Relaxed structures: CaC2

One point defect at a time was put into CaC2: C vacancy; Ca vacancy. The perfect cell has 48 atoms. Its lattice was held, and the atoms relaxed.

A neutral C vacancy in CaC2 (I4/mmm), 48-atom cell, spin-polarized, relaxed in r2SCAN:
{"group": "I4mm", "cell": {"a": 10.936, "c": 12.785}, "sites": [["C", "2a", 0, 0, 0.2295], ["C", "2a", 0, 0, 0.7058], ["C", "2a", 0, 0, 0.8039], ["C", "4b", 0, 0.5, 0.2016], ["C", "4b", 0, 0.5, 0.2996], ["C", "8c", 0.2494, 0.2494, 0.6995], ["C", "8c", 0.2495, 0.2495, 0.7975], ["C", "8d", 0, 0.2389, 0.449], ["C", "8d", 0, 0.2456, 0.0479], ["C", "8d", 0, 0.2513, 0.5464], ["C", "8d", 0, 0.2517, 0.9501], ["Ca", "2a", 0, 0, 0.0081], ["Ca", "2a", 0, 0, 0.5061], ["Ca", "4b", 0, 0.5, 0.0008], ["Ca", "8c", 0.2496, 0.2496, 0.9984], ["Ca", "8d", 0, 0.246, 0.2476], ["Ca", "8d", 0, 0.2514, 0.7493]]}

A neutral C vacancy in CaC2 (I4/mmm), 48-atom cell, spin-polarized, relaxed in PBEsol:
{"group": "I4mm", "cell": {"a": 10.804, "c": 12.677}, "sites": [["C", "2a", 0, 0, 0.224], ["C", "2a", 0, 0, 0.7052], ["C", "2a", 0, 0, 0.8048], ["C", "4b", 0, 0.5, 0.2021], ["C", "4b", 0, 0.5, 0.3015], ["C", "8c", 0.2496, 0.2496, 0.6989], ["C", "8c", 0.2499, 0.2499, 0.7983], ["C", "8d", 0, 0.2383, 0.4483], ["C", "8d", 0, 0.2466, 0.0485], ["C", "8d", 0, 0.2512, 0.9491], ["C", "8d", 0, 0.2519, 0.5471], ["Ca", "2a", 0, 0, 0.0083], ["Ca", "2a", 0, 0, 0.506], ["Ca", "4b", 0, 0.5, 0.0021], ["Ca", "8c", 0.2495, 0.2495, 0.9984], ["Ca", "8d", 0, 0.2462, 0.2474], ["Ca", "8d", 0, 0.2514, 0.7492]]}

A neutral C vacancy in CaC2 (I4/mmm), 48-atom cell, spin-polarized, relaxed in r2SCAN+rVV10:
{"group": "I4mm", "cell": {"a": 10.874, "c": 12.762}, "sites": [["C", "2a", 0, 0, 0.2293], ["C", "2a", 0, 0, 0.7052], ["C", "2a", 0, 0, 0.8035], ["C", "4b", 0, 0.5, 0.2017], ["C", "4b", 0, 0.5, 0.2999], ["C", "8c", 0.2494, 0.2494, 0.6995], ["C", "8c", 0.2496, 0.2496, 0.7977], ["C", "8d", 0, 0.2391, 0.4489], ["C", "8d", 0, 0.2458, 0.0481], ["C", "8d", 0, 0.2515, 0.95], ["C", "8d", 0, 0.2515, 0.5465], ["Ca", "2a", 0, 0, 0.0076], ["Ca", "2a", 0, 0, 0.5053], ["Ca", "4b", 0, 0.5, 0.001], ["Ca", "8c", 0.2496, 0.2496, 0.9984], ["Ca", "8d", 0, 0.2468, 0.2477], ["Ca", "8d", 0, 0.2512, 0.7493]]}

A neutral Ca vacancy in CaC2 (I4/mmm), 48-atom cell, relaxed in r2SCAN:
47
Lattice="-7.7327 0 6.3927 0 7.7327 -6.3927 -7.7327 0 -6.3927" pbc="T T T"
Ca -5.807 5.803 -9.593
C -7.736 3.833 -8.96
C -9.656 5.816 -7.017
C -5.817 5.817 -7.013
Ca -7.735 3.747 -6.389
Ca -11.602 3.869 -6.389
Ca -3.869 3.869 -6.389
C -9.721 1.989 -5.765
C -5.749 1.992 -5.761
C -13.482 5.747 -5.761
C -1.988 5.75 -5.765
C -9.655 5.818 -5.765
C -5.815 5.815 -5.761
C -7.752 0.003 -3.849
C -7.74 3.834 -3.817
C -11.601 3.869 -3.819
C -3.869 3.87 -3.819
Ca -13.539 1.935 -3.18
Ca -9.672 1.936 -3.204
Ca -5.807 1.935 -3.2
Ca -1.939 1.936 -3.186
Ca -9.672 5.803 -3.186
Ca -5.806 5.803 -3.18
Ca -1.939 5.802 -3.204
C -11.645 0.003 -2.569
C -7.732 0.003 -2.593
C -3.836 0.003 -2.568
C -11.606 3.871 -2.567
C -7.736 3.905 -2.567
C -3.874 3.867 -2.567
C -9.656 1.922 -0.625
C -5.817 1.921 -0.62
C -13.481 1.992 -0.619
C -1.989 1.989 -0.624
C -9.722 5.75 -0.624
C -5.748 5.746 -0.619
Ca -11.728 0.003 0.004
Ca -7.734 0.003 0.004
Ca -3.746 0.003 0.003
Ca -7.735 3.991 0.004
C -9.655 1.92 0.628
C -5.815 1.923 0.632
C -11.642 0.003 2.575
C -7.73 0.003 2.6
C -3.832 0.003 2.575
C -7.74 3.905 2.575
C -7.756 0.003 3.856

A neutral Ca vacancy in CaC2 (I4/mmm), 48-atom cell, relaxed in PBEsol:
47
Lattice="-7.6397 0 6.3384 0 7.6397 -6.3384 -7.6397 0 -6.3384" pbc="T T T"
Ca -5.738 5.734 -9.513
C -7.646 3.786 -8.875
C -9.539 5.746 -6.964
C -5.745 5.745 -6.965
Ca -7.641 3.703 -6.335
Ca -11.461 3.821 -6.335
Ca -3.822 3.824 -6.335
C -9.599 1.958 -5.705
C -5.682 1.964 -5.706
C -13.322 5.682 -5.706
C -9.54 5.746 -5.704
C -5.745 5.745 -5.705
C -1.959 5.687 -5.705
C -7.665 0.003 -3.837
C -11.466 3.821 -3.795
C -7.646 3.786 -3.795
C -3.826 3.824 -3.795
Ca -13.378 1.911 -3.157
Ca -9.556 1.912 -3.172
Ca -5.738 1.911 -3.175
Ca -1.916 1.912 -3.157
Ca -9.556 5.733 -3.157
Ca -5.738 5.734 -3.157
Ca -1.916 5.733 -3.172
C -7.639 0.003 -2.572
C -11.502 0.003 -2.537
C -3.79 0.003 -2.536
C -11.465 3.824 -2.536
C -3.825 3.821 -2.536
C -7.646 3.859 -2.537
C -9.539 1.899 -0.626
C -5.745 1.901 -0.627
C -13.321 1.964 -0.626
C -1.959 1.959 -0.625
C -9.599 5.687 -0.625
C -5.682 5.682 -0.626
Ca -11.583 0.003 0.004
Ca -7.641 0.003 0.003
Ca -3.704 0.003 0.004
Ca -7.641 3.943 0.003
C -9.54 1.899 0.634
C -5.745 1.901 0.633
C -11.503 0.003 2.545
C -3.791 0.003 2.544
C -7.646 3.859 2.544
C -7.638 0.003 2.578
C -7.665 0.003 3.843

A neutral Ca vacancy in CaC2 (I4/mmm), 48-atom cell, relaxed in r2SCAN+rVV10:
47
Lattice="-7.6893 0 6.3808 0 7.6893 -6.3808 -7.6893 0 -6.3808" pbc="T T T"
Ca -5.774 5.771 -9.577
C -7.694 3.815 -8.943
C -9.601 5.784 -7.004
C -5.784 5.784 -7.003
Ca -7.692 3.73 -6.378
Ca -11.537 3.847 -6.377
Ca -3.847 3.848 -6.377
C -9.657 1.968 -5.752
C -5.725 1.972 -5.75
C -13.414 5.723 -5.75
C -1.968 5.727 -5.752
C -9.601 5.786 -5.752
C -5.783 5.783 -5.75
C -7.712 0.003 -3.86
C -11.538 3.847 -3.813
C -7.696 3.816 -3.813
C -3.848 3.848 -3.813
Ca -13.463 1.924 -3.176
Ca -9.618 1.925 -3.196
Ca -5.774 1.924 -3.196
Ca -1.929 1.925 -3.179
Ca -9.618 5.77 -3.179
Ca -5.774 5.771 -3.176
Ca -1.929 5.77 -3.196
C -11.573 0.003 -2.562
C -7.688 0.003 -2.602
C -3.818 0.003 -2.561
C -11.54 3.849 -2.561
C -3.851 3.846 -2.561
C -7.694 3.88 -2.562
C -9.601 1.911 -0.624
C -5.784 1.911 -0.622
C -13.414 1.971 -0.621
C -1.968 1.968 -0.623
C -9.657 5.727 -0.623
C -5.725 5.724 -0.621
Ca -11.657 0.003 0.004
Ca -7.691 0.003 0.004
Ca -3.73 0.003 0.004
Ca -7.692 3.965 0.003
C -9.601 1.909 0.629
C -5.783 1.912 0.631
C -11.574 0.003 2.569
C -7.687 0.003 2.611
C -3.817 0.003 2.569
C -7.696 3.879 2.568
C -7.711 0.003 3.868
